Relaxed structures: Cr4MnFeB4

A uniaxial stress strained Cr4MnFeB4 along [001]. Positive strain is tensile. The atoms and the rest of the lattice relaxed, so that the only stress is the imposed one.

Cr4MnFeB4 (P4/m), -0.75% uniaxial strain along [001], spin-polarized, relaxed in PBEsol (VASP):
{"group": "P4/m", "cell": {"a": 5.46, "c": 2.857}, "sites": [["B", "4j", 0.1166, 0.3829, 0], ["Cr", "4k", 0.1746, 0.674, 0.5], ["Fe", "1c", 0.5, 0.5, 0], ["Mn", "1a", 0, 0, 0]]}

Cr4MnFeB4 (P4/m), +0.75% uniaxial strain along [001], spin-polarized, relaxed in PBEsol (VASP):
{"group": "P4/m", "cell": {"a": 5.437, "c": 2.901}, "sites": [["B", "4j", 0.1169, 0.3826, 0], ["Cr", "4k", 0.1745, 0.6738, 0.5], ["Fe", "1c", 0.5, 0.5, 0], ["Mn", "1a", 0, 0, 0]]}

Cr4MnFeB4 (P4/m), +1.5% uniaxial strain along [001], spin-polarized, relaxed in PBEsol (VASP):
{"group": "P4/m", "cell": {"a": 5.426, "c": 2.922}, "sites": [["B", "4j", 0.1172, 0.3825, 0], ["Cr", "4k", 0.1744, 0.6738, 0.5], ["Fe", "1c", 0.5, 0.5, 0], ["Mn", "1a", 0, 0, 0]]}

Cr4MnFeB4 (P4/m), +1.5% uniaxial strain along [001], other dimensions held, spin-polarized, relaxed in PBEsol (VASP):
{"group": "P4/m", "cell": {"a": 5.449, "c": 2.922}, "sites": [["B", "4j", 0.1169, 0.3826, 0], ["Cr", "4k", 0.1744, 0.6738, 0.5], ["Fe", "1c", 0.5, 0.5, 0], ["Mn", "1a", 0, 0, 0]]}
